Relaxed structures: ScVO4

Films of ScVO4 with (101) faces were cut to different thicknesses. Each has the bulk's composition, and bare surfaces. The in-plane lattice was held at the bulk's, and all atoms relaxed.

The (101) surface of ScVO4 (I41/a), 4.4 Å film, relaxed in HSE06:
12
Lattice="4.8375 0 0 -2.4187 5.8454 0 0 0 16.2973" pbc="T T F"
O 1.555 1.064 6.147
O 0.204 4.207 6.226
Sc 0.139 2.355 6.979
V -0.003 5.724 6.983
O 4.02 0.499 7.415
O 3.125 3 7.838
O -0.707 5.508 8.46
O 0.818 2.163 8.883
Sc 4.699 0.307 9.318
V 2.422 2.784 9.314
O 2.214 4.301 10.071
O 3.282 1.598 10.151

The (101) surface of ScVO4 (I41/a), 4.4 Å film, relaxed in PBEsol:
12
Lattice="4.8367 0 0 -2.4183 5.8019 0 0 0 16.2973" pbc="T T F"
O 1.546 1.081 6.144
O 0.196 4.175 6.201
Sc 0.145 2.35 6.988
V 0 5.692 6.984
O 4.038 0.491 7.403
O 3.122 2.983 7.819
O -0.704 5.461 8.479
O 0.799 2.152 8.895
Sc 4.692 0.293 9.31
V 2.418 2.753 9.313
O 2.222 4.269 10.096
O 3.29 1.561 10.154

The (101) surface of ScVO4 (I41/a), 4.4 Å film, relaxed in r2SCAN:
12
Lattice="4.8514 0 0 -2.4257 5.8373 0 0 0 16.2973" pbc="T T F"
O 1.56 1.077 6.147
O 0.205 4.2 6.208
Sc 0.138 2.358 6.975
V 0.002 5.719 6.987
O 4.044 0.49 7.41
O 3.128 3.002 7.817
O -0.702 5.494 8.48
O 0.807 2.168 8.887
Sc 4.714 0.301 9.322
V 2.424 2.777 9.311
O 2.221 4.296 10.089
O 3.292 1.582 10.151

The (101) surface of ScVO4 (I41/a), 8.8 Å film, relaxed in HSE06:
24
Lattice="4.8375 0 0 -2.4187 5.8454 0 0 0 20.6938" pbc="T T F"
O 1.415 0.606 6.311
O 0.469 4.146 6.685
Sc 0.084 2.129 6.916
O 3.018 3.174 7.131
V -0.062 5.569 7.399
O 3.799 0.639 7.79
O 1.193 1.956 8.548
V 2.471 3.121 8.694
O -0.867 5.225 8.908
O 1.642 4.404 9.544
O 3.758 2.588 9.64
Sc -0.027 0.565 9.804
Sc 0.027 4.128 10.89
O 1.079 2.106 11.054
O 3.195 0.289 11.15
O -1.552 5.314 11.786
V 2.367 1.572 12
O 3.645 2.738 12.146
O 1.039 4.055 12.903
V 2.481 4.97 13.295
O 1.819 1.52 13.563
Sc -0.084 2.565 13.778
O 4.368 0.547 14.009
O -1.415 4.087 14.382

The (101) surface of ScVO4 (I41/a), 8.8 Å film, relaxed in PBEsol:
24
Lattice="4.8367 0 0 -2.4183 5.8019 0 0 0 20.6938" pbc="T T F"
O 1.426 0.573 6.324
O 0.523 4.081 6.733
Sc 0.121 2.089 6.953
O 3.053 3.133 7.085
V -0.044 5.511 7.441
O 3.824 0.619 7.825
O 1.261 1.889 8.574
V 2.513 3.105 8.674
O -0.878 5.125 8.946
O -1.022 2.552 9.617
O 1.641 4.361 9.557
Sc -0.013 0.555 9.841
Sc 0.013 4.104 10.853
O 3.196 0.297 11.137
O 1.022 2.107 11.077
O -1.54 5.335 11.748
V 2.323 1.554 12.019
O 3.575 2.77 12.12
O 1.012 4.04 12.869
V 2.462 4.949 13.253
O 1.783 1.526 13.609
Sc -0.121 2.57 13.741
O 4.314 0.578 13.961
O -1.426 4.085 14.37

The (101) surface of ScVO4 (I41/a), 8.8 Å film, relaxed in r2SCAN:
24
Lattice="4.8514 0 0 -2.4257 5.8373 0 0 0 20.6938" pbc="T T F"
O 1.431 0.571 6.31
O 0.521 4.109 6.713
Sc 0.108 2.101 6.917
O 3.059 3.158 7.098
V -0.045 5.539 7.421
O 3.825 0.626 7.809
O 1.234 1.919 8.55
V 2.5 3.116 8.678
O -0.869 5.178 8.935
O 1.647 4.39 9.547
O -1.056 2.573 9.632
Sc -0.015 0.562 9.829
Sc 0.015 4.125 10.865
O 3.205 0.297 11.147
O 1.056 2.114 11.061
O -1.556 5.346 11.759
V 2.351 1.571 12.016
O 3.617 2.768 12.144
O 1.027 4.061 12.885
V 2.471 4.985 13.272
O 1.793 1.529 13.596
Sc -0.108 2.585 13.776
O 4.331 0.578 13.98
O -1.431 4.116 14.384

The (101) surface of ScVO4 (I41/a), 13.2 Å film, relaxed in HSE06:
36
Lattice="4.8375 0 0 -2.4187 5.8454 0 0 0 25.0902" pbc="T T F"
O 1.42 0.665 6.255
O 0.449 4.177 6.6
Sc 0.09 2.16 6.871
O 3.018 3.199 7.177
V -0.063 5.601 7.333
O 3.792 0.676 7.753
O 1.161 1.987 8.524
V 2.46 3.127 8.726
O -0.881 5.259 8.817
O 1.601 4.428 9.497
O 3.749 2.619 9.72
Sc -0.003 0.579 9.761
Sc 0.044 4.076 10.903
O 1.194 2.123 11.012
O 3.201 0.323 11.2
O -1.615 5.331 11.524
V 2.422 1.614 12.044
O 3.678 2.731 12.331
O 1.16 3.993 12.759
V 2.416 5.111 13.046
O 1.615 1.394 13.567
O 4.055 0.556 13.89
O -1.194 4.601 14.078
Sc -0.044 2.649 14.188
Sc 2.421 0.3 15.33
O 1.089 4.105 15.371
O 3.237 2.296 15.594
O 0.881 1.466 16.273
V 2.378 3.597 16.364
O -1.161 4.737 16.567
O 3.464 0.203 17.337
V 0.063 1.123 17.757
O 1.819 3.525 17.913
Sc -0.09 4.565 18.22
O -0.449 2.547 18.49
O 0.999 0.214 18.836

The (101) surface of ScVO4 (I41/a), 13.2 Å film, relaxed in PBEsol:
36
Lattice="4.8367 0 0 -2.4183 5.8019 0 0 0 25.0902" pbc="T T F"
O 1.458 0.605 6.268
O 0.535 4.098 6.639
Sc 0.154 2.103 6.891
O 3.088 3.146 7.139
V -0.016 5.521 7.377
O 3.842 0.647 7.785
O 1.244 1.911 8.533
V 2.529 3.092 8.713
O -0.857 5.139 8.865
O 1.627 4.376 9.499
O -1.022 2.558 9.72
Sc 0.038 0.559 9.784
Sc 0.068 4.035 10.887
O 1.212 2.101 11.009
O 3.253 0.289 11.207
O -1.571 5.295 11.51
V 2.434 1.578 12.063
O 3.682 2.722 12.326
O 1.155 3.952 12.764
V 2.402 5.097 13.028
O 1.571 1.38 13.581
O 4.002 0.583 13.883
O -1.212 4.574 14.082
Sc -0.068 2.639 14.203
Sc 2.38 0.314 15.306
O 1.022 4.116 15.37
O 3.21 2.298 15.591
O 0.857 1.535 16.225
V 2.307 3.583 16.377
O -1.244 4.764 16.557
O 3.413 0.226 17.305
V 0.016 1.154 17.713
O 1.748 3.529 17.951
Sc -0.154 4.572 18.199
O -0.535 2.577 18.451
O 0.96 0.267 18.823

The (101) surface of ScVO4 (I41/a), 13.2 Å film, relaxed in r2SCAN:
36
Lattice="4.8514 0 0 -2.4257 5.8373 0 0 0 25.0902" pbc="T T F"
O 1.45 0.609 6.253
O 0.519 4.128 6.622
Sc 0.127 2.119 6.86
O 3.077 3.173 7.144
V -0.03 5.554 7.356
O 3.832 0.654 7.767
O 1.211 1.941 8.511
V 2.504 3.108 8.708
O -0.86 5.197 8.852
O 1.624 4.405 9.49
O -1.06 2.585 9.717
Sc 0.022 0.569 9.772
Sc 0.053 4.063 10.885
O 1.204 2.114 10.998
O 3.24 0.306 11.201
O -1.595 5.327 11.518
V 2.435 1.601 12.048
O 3.69 2.737 12.331
O 1.162 3.978 12.759
V 2.416 5.114 13.042
O 1.595 1.388 13.572
O 4.037 0.572 13.889
O -1.204 4.601 14.092
Sc -0.053 2.652 14.205
Sc 2.403 0.309 15.318
O 1.06 4.13 15.373
O 3.228 2.31 15.6
O 0.86 1.518 16.238
V 2.347 3.607 16.382
O -1.211 4.774 16.579
O 3.445 0.224 17.324
V 0.03 1.161 17.734
O 1.774 3.542 17.947
Sc -0.127 4.596 18.231
O -0.519 2.587 18.468
O 0.976 0.269 18.837
